Crystal record: Mo4AlCP2 (P-3m1)

Mo4AlCP2 was modelled from Mo4BCP2 (P-3m1; itself made from V2CP by substitution) by replacing B by Al.

We optimised the atoms and lattice with plane-wave PBE in VASP, keeping the symmetry. For comparison we relaxed it with the machine-learned potential SevenNet-0 and r2SCAN (VASP).

Computing times, on virtual CPUs of a shared server
Method | k-points | One run
PBE (VASP) | 13×13×3 | 2.2 min on 1 CPU
r2SCAN (VASP) | 13×13×3 | 3.7 min on 2 CPUs
SevenNet-0 | n/a | under 1 s on 1 CPU
One run is the wall time to compute the 8-atom cell from scratch, at fixed geometry with those k-points, plus any analysis of its bands, orbitals and charges, which differs between methods.

The density of states is a broadened average over interpolated bands, and can be 20% or more from the value at the Fermi level itself. The formation energy's elemental references include diamond-cubic C and orthorhombic P.

The crystal is trigonal (P-3m1). Its primitive cell in JSON:
{"lattice_angstrom": [[1.5565, -2.6959, 0.0], [1.5565, 2.6959, 0.0], [0.0, 0.0, 13.4659]], "species": ["Al", "C", "P", "P", "Mo", "Mo", "Mo", "Mo"], "fractional": [[0.0, 0.0, 0.5], [0.0, 0.0, 0.0], [0.6667, 0.3333, 0.7783], [0.3333, 0.6667, 0.2217], [0.6667, 0.3333, 0.3384], [0.3333, 0.6667, 0.914], [0.3333, 0.6667, 0.6616], [0.6667, 0.3333, 0.086]]}

Property | PBE | SevenNet-0 | r2SCAN
Formation energy (eV/atom) | −0.257 | −0.382 | n/a
Volume per atom (Å³) | 14.13 | 14.26 | 14.12
Bulk modulus (GPa) | n/a | 203 | n/a
Density of states at E_F (states/eV per atom) | 0.80 | n/a | 0.69
Highest phonon at Γ (cm⁻¹) | 565 | 586 | n/a

It has no band gap in PBE, and the states at the Fermi level are mainly Mo d.

At 0 K, PBE finds no imaginary vibration at the zone centre.